Relaxed structures: IrSn

In IrSn, one Ir atom in 18 was replaced by Sr, Er or Lu. All runs used one cell of 36 atoms, in which the atoms and the lattice relaxed.

IrSn (P-3m1), relaxed in PBEsol:
{"group": "P-3m1", "cell": {"a": 3.981, "c": 5.595}, "sites": [["Ir", "1a", 0, 0, 0], ["Ir", "1b", 0, 0, 0.5], ["Sn", "2d", "1/3", "2/3", 0.7499]]}

IrSn (P-3m1), relaxed in HSE12:
{"group": "P-3m1", "cell": {"a": 3.949, "c": 5.657}, "sites": [["Ir", "1a", 0, 0, 0], ["Ir", "1b", 0, 0, 0.5], ["Sn", "2d", "1/3", "2/3", 0.7499]]}

Sr substituting for Ir in IrSn (P-3m1), 1 in 18, relaxed in PBEsol:
{"group": "R-3m", "cell": {"a": 11.936, "c": 17.185}, "sites": [["Ir", "3b", 0, 0, 0.5], ["Ir", "6c", 0, 0, 0.1759], ["Ir", "6c", 0, 0, 0.3316], ["Ir", "18f", 0, 0.3188, 0], ["Ir", "18g", 0, 0.3191, 0.5], ["Sn", "18h", 0.1007, 0.5503, 0.5648], ["Sn", "18h", 0.1017, 0.5509, 0.922], ["Sn", "18h", 0.1092, 0.2183, 0.5893], ["Sr", "3a", 0, 0, 0]]}

Sr substituting for Ir in IrSn (P-3m1), 1 in 18, relaxed in r2SCAN:
{"group": "R-3m", "cell": {"a": 11.966, "c": 17.321}, "sites": [["Ir", "3b", 0, 0, 0.5], ["Ir", "6c", 0, 0, 0.176], ["Ir", "6c", 0, 0, 0.3314], ["Ir", "18f", 0, 0.3192, 0], ["Ir", "18g", 0, 0.3191, 0.5], ["Sn", "18h", 0.1, 0.55, 0.5645], ["Sn", "18h", 0.1016, 0.5508, 0.922], ["Sn", "18h", 0.1091, 0.2183, 0.5895], ["Sr", "3a", 0, 0, 0]]}

Er substituting for Ir in IrSn (P-3m1), 1 in 18, spin-polarized, relaxed in PBEsol:
{"group": "R-3m", "cell": {"a": 11.952, "c": 17.039}, "sites": [["Er", "3a", 0, 0, 0], ["Ir", "3b", 0, 0, 0.5], ["Ir", "6c", 0, 0, 0.1708], ["Ir", "6c", 0, 0, 0.3304], ["Ir", "18f", 0, 0.3198, 0], ["Ir", "18g", 0, 0.3207, 0.5], ["Sn", "18h", 0.1011, 0.5506, 0.5673], ["Sn", "18h", 0.1029, 0.5515, 0.9213], ["Sn", "18h", 0.1091, 0.2183, 0.5888]]}

Lu substituting for Ir in IrSn (P-3m1), 1 in 18, relaxed in PBEsol:
{"group": "R-3m", "cell": {"a": 11.96, "c": 16.989}, "sites": [["Ir", "3b", 0, 0, 0.5], ["Ir", "6c", 0, 0, 0.1686], ["Ir", "6c", 0, 0, 0.3302], ["Ir", "18f", 0, 0.3206, 0], ["Ir", "18g", 0, 0.3212, 0.5], ["Lu", "3a", 0, 0, 0], ["Sn", "18h", 0.1009, 0.5504, 0.5683], ["Sn", "18h", 0.1037, 0.5519, 0.921], ["Sn", "18h", 0.1091, 0.2183, 0.5885]]}

Lu substituting for Ir in IrSn (P-3m1), 1 in 18, relaxed in r2SCAN:
{"group": "R-3m", "cell": {"a": 11.99, "c": 17.112}, "sites": [["Ir", "3b", 0, 0, 0.5], ["Ir", "6c", 0, 0, 0.1682], ["Ir", "6c", 0, 0, 0.33], ["Ir", "18f", 0, 0.3211, 0], ["Ir", "18g", 0, 0.3214, 0.5], ["Lu", "3a", 0, 0, 0], ["Sn", "18h", 0.1002, 0.5501, 0.5683], ["Sn", "18h", 0.1038, 0.5519, 0.9209], ["Sn", "18h", 0.1091, 0.2183, 0.5886]]}

Lu substituting for Ir in IrSn (P-3m1), 1 in 18, relaxed in HSE06:
{"group": "R-3m", "cell": {"a": 11.891, "c": 17.199}, "sites": [["Ir", "3b", 0, 0, 0.5], ["Ir", "6c", 0, 0, 0.1692], ["Ir", "6c", 0, 0, 0.3289], ["Ir", "18f", 0, 0.3185, 0], ["Ir", "18g", 0, 0.3192, 0.5], ["Lu", "3a", 0, 0, 0], ["Sn", "18h", 0.1004, 0.5502, 0.5665], ["Sn", "18h", 0.1021, 0.551, 0.9217], ["Sn", "18h", 0.1087, 0.2174, 0.59]]}

Lu substituting for Ir in IrSn (P-3m1), 1 in 18, relaxed in HSE12:
{"group": "R-3m", "cell": {"a": 11.847, "c": 17.224}, "sites": [["Ir", "3b", 0, 0, 0.5], ["Ir", "6c", 0, 0, 0.1697], ["Ir", "6c", 0, 0, 0.3285], ["Ir", "18f", 0, 0.3175, 0], ["Ir", "18g", 0, 0.3184, 0.5], ["Lu", "3a", 0, 0, 0], ["Sn", "18h", 0.1006, 0.5503, 0.5658], ["Sn", "18h", 0.1013, 0.5507, 0.9221], ["Sn", "18h", 0.1085, 0.2171, 0.5906]]}
